Computed properties of YSc2ZnN (P4/mmm)

The starting structure is a calculated one from the Alexandria database (agm001620431).

How was it computed?
PBEsol: plane-wave DFT (VASP), gave the structure
HSE06: hybrid DFT (our DFT code), relaxed for itself
MACE-MPA-0: machine-learned potential, relaxed for itself

Computing times, on virtual CPUs of a shared AMD EPYC server
Method | k-points | One run
PBEsol (VASP) | 8×8×8 | not given
mBEEF (VASP) | 8×8×8 | not given
r2SCAN (our DFT code) | 8×8×8 | 20 s on 1 CPU
HISS (our DFT code) | 7×7×7 | 47 s on 2 CPUs
HSE06 (our DFT code) | 7×7×7 | 33 s on 2 CPUs
MACE-MPA-0 | n/a | under 1 s on 1 CPU
One run is the wall time to compute the 5-atom cell from scratch, at fixed geometry with those k-points, plus any analysis of its bands, orbitals and charges, which differs between methods.

A machine-learned potential finds that this structure, once disturbed, distorts and gains at least 25 meV per atom. HSE06 tends to make a metal's bands too wide and its moments too large, so a GGA is often nearer to measurement. The density of states is a broadened average over interpolated bands, and can be 20% or more from the value at the Fermi level itself.

Where are the atoms?
The crystal is tetragonal (P4/mmm). Its primitive cell in JSON:
{"lattice_angstrom": [[4.383, 0.0, 0.0], [0.0, 4.383, 0.0], [0.0, 0.0, 4.689]], "species": ["N", "Sc", "Sc", "Zn", "Y"], "fractional": [[0.0, 0.0, 0.5], [0.0, 0.5, 0.5], [0.5, 0.0, 0.5], [0.5, 0.5, 0.0], [0.0, 0.0, 0.0]]}

What does the calculation predict?
Property | PBEsol | HSE06 | MACE-MPA-0
Formation energy (eV/atom) | −0.976 | −0.994 | −0.924
Volume per atom (Å³) | 18.02 | 18.55 | 18.53
Bulk modulus (GPa) | n/a | 103 | 94
Density of states at E_F (states/eV per atom) | 0.86 | 0.35 | n/a
Shear modulus (GPa) | n/a | 78 | 61
Debye temperature from elasticity (K) | n/a | 509 | 452

It has no band gap in PBEsol, and the states at the Fermi level are mainly Sc d and Y d. It has none in HISS or HSE06 either.

What is known of its stability?
At 0 K, PBEsol in our DFT code finds no imaginary vibration at the zone centre, though MACE-MPA-0 finds it unstable, with imaginary vibration in a supercell of 40 atoms (down to 77i cm⁻¹).